Relaxed structures: ZrTiSi

In ZrTiSi, every Zr atom was replaced by V, Hf or Ta. Each began in the structure of ZrTiSi, and the atoms and the lattice relaxed within its symmetry.

ZrTiSi (I4/mmm), relaxed in OFR2 (VASP):
{"group": "I4/mmm", "cell": {"a": 3.76, "c": 14.68}, "sites": [["Si", "4e", 0, 0, 0.3696], ["Ti", "4c", 0, 0.5, 0], ["Zr", "4e", 0, 0, 0.1785]]}

ZrTiSi (I4/mmm), relaxed in HSE03 (our DFT code):
{"group": "I4/mmm", "cell": {"a": 3.772, "c": 14.709}, "sites": [["Si", "4e", 0, 0, 0.3701], ["Ti", "4c", 0, 0.5, 0], ["Zr", "4e", 0, 0, 0.1783]]}

ZrTiSi (I4/mmm), relaxed in HSE06 (our DFT code):
{"group": "I4/mmm", "cell": {"a": 3.77, "c": 14.701}, "sites": [["Si", "4e", 0, 0, 0.3701], ["Ti", "4c", 0, 0.5, 0], ["Zr", "4e", 0, 0, 0.1782]]}

ZrTiSi (I4/mmm), relaxed in rev-vdW-DF2 (CP2K):
{"group": "I4/mmm", "cell": {"a": 3.769, "c": 14.787}, "sites": [["Si", "4e", 0, 0, 0.3694], ["Ti", "4c", 0, 0.5, 0], ["Zr", "4e", 0, 0, 0.179]]}

VTiSi (I4/mmm), relaxed in PBEsol (our DFT code):
{"group": "I4/mmm", "cell": {"a": 3.496, "c": 13.765}, "sites": [["Si", "4e", 0, 0, 0.3584], ["Ti", "4c", 0, 0.5, 0], ["V", "4e", 0, 0, 0.1799]]}

VTiSi (I4/mmm), relaxed in r2SCAN+SOC (our DFT code):
{"group": "I4/mmm", "cell": {"a": 3.529, "c": 13.786}, "sites": [["Si", "4e", 0, 0, 0.3583], ["Ti", "4c", 0, 0.5, 0], ["V", "4e", 0, 0, 0.1791]]}

VTiSi (I4/mmm), relaxed in HSE03 (our DFT code):
{"group": "I4/mmm", "cell": {"a": 3.52, "c": 13.722}, "sites": [["Si", "4e", 0, 0, 0.3584], ["Ti", "4c", 0, 0.5, 0], ["V", "4e", 0, 0, 0.1797]]}

VTiSi (I4/mmm), relaxed in HSE06 (our DFT code):
{"group": "I4/mmm", "cell": {"a": 3.517, "c": 13.713}, "sites": [["Si", "4e", 0, 0, 0.3584], ["Ti", "4c", 0, 0.5, 0], ["V", "4e", 0, 0, 0.1798]]}

HfTiSi (I4/mmm), relaxed in HSE03 (our DFT code):
{"group": "I4/mmm", "cell": {"a": 3.754, "c": 14.578}, "sites": [["Hf", "4e", 0, 0, 0.1787], ["Si", "4e", 0, 0, 0.3695], ["Ti", "4c", 0, 0.5, 0]]}

HfTiSi (I4/mmm), relaxed in HSE06 (our DFT code):
{"group": "I4/mmm", "cell": {"a": 3.752, "c": 14.573}, "sites": [["Hf", "4e", 0, 0, 0.1787], ["Si", "4e", 0, 0, 0.3696], ["Ti", "4c", 0, 0.5, 0]]}

TaTiSi (I4/mmm), relaxed in PBEsol (our DFT code):
{"group": "I4/mmm", "cell": {"a": 3.586, "c": 14.262}, "sites": [["Si", "4e", 0, 0, 0.3666], ["Ta", "4e", 0, 0, 0.1822], ["Ti", "4c", 0, 0.5, 0]]}

TaTiSi (I4/mmm), relaxed in OFR2 (VASP):
{"group": "I4/mmm", "cell": {"a": 3.601, "c": 14.243}, "sites": [["Si", "4e", 0, 0, 0.3662], ["Ta", "4e", 0, 0, 0.1817], ["Ti", "4c", 0, 0.5, 0]]}

TaTiSi (I4/mmm), relaxed in r2SCAN+SOC (our DFT code):
{"group": "I4/mmm", "cell": {"a": 3.611, "c": 14.301}, "sites": [["Si", "4e", 0, 0, 0.3663], ["Ta", "4e", 0, 0, 0.1819], ["Ti", "4c", 0, 0.5, 0]]}

TaTiSi (I4/mmm), relaxed in HSE03 (our DFT code):
{"group": "I4/mmm", "cell": {"a": 3.612, "c": 14.279}, "sites": [["Si", "4e", 0, 0, 0.3668], ["Ta", "4e", 0, 0, 0.1815], ["Ti", "4c", 0, 0.5, 0]]}

TaTiSi (I4/mmm), relaxed in HSE06 (our DFT code):
{"group": "I4/mmm", "cell": {"a": 3.609, "c": 14.276}, "sites": [["Si", "4e", 0, 0, 0.3668], ["Ta", "4e", 0, 0, 0.1816], ["Ti", "4c", 0, 0.5, 0]]}

TaTiSi (I4/mmm), relaxed in rev-vdW-DF2 (CP2K):
{"group": "I4/mmm", "cell": {"a": 3.612, "c": 14.339}, "sites": [["Si", "4e", 0, 0, 0.3662], ["Ta", "4e", 0, 0, 0.1821], ["Ti", "4c", 0, 0.5, 0]]}

TaTiSi (I4/mmm), held on the lattice of ZrTiSi, relaxed in r2SCAN (our DFT code):
{"group": "I4/mmm", "cell": {"a": 3.779, "c": 14.755}, "sites": [["Si", "4e", 0, 0, 0.3656], ["Ta", "4e", 0, 0, 0.1805], ["Ti", "4c", 0, 0.5, 0]]}

TaTiSi (I4/mmm), held on the lattice of ZrTiSi, relaxed in PBEsol (our DFT code):
{"group": "I4/mmm", "cell": {"a": 3.735, "c": 14.679}, "sites": [["Si", "4e", 0, 0, 0.366], ["Ta", "4e", 0, 0, 0.1811], ["Ti", "4c", 0, 0.5, 0]]}

TaTiSi (I4/mmm), held on the lattice of ZrTiSi, relaxed in r2SCAN+SOC (our DFT code):
{"group": "I4/mmm", "cell": {"a": 3.779, "c": 14.755}, "sites": [["Si", "4e", 0, 0, 0.3656], ["Ta", "4e", 0, 0, 0.1808], ["Ti", "4c", 0, 0.5, 0]]}

TaTiSi (I4/mmm), held on the lattice of ZrTiSi, relaxed in HSE03 (our DFT code):
{"group": "I4/mmm", "cell": {"a": 3.772, "c": 14.71}, "sites": [["Si", "4e", 0, 0, 0.3662], ["Ta", "4e", 0, 0, 0.1804], ["Ti", "4c", 0, 0.5, 0]]}

TaTiSi (I4/mmm), held on the lattice of ZrTiSi, relaxed in HSE06 (our DFT code):
{"group": "I4/mmm", "cell": {"a": 3.769, "c": 14.702}, "sites": [["Si", "4e", 0, 0, 0.3663], ["Ta", "4e", 0, 0, 0.1805], ["Ti", "4c", 0, 0.5, 0]]}
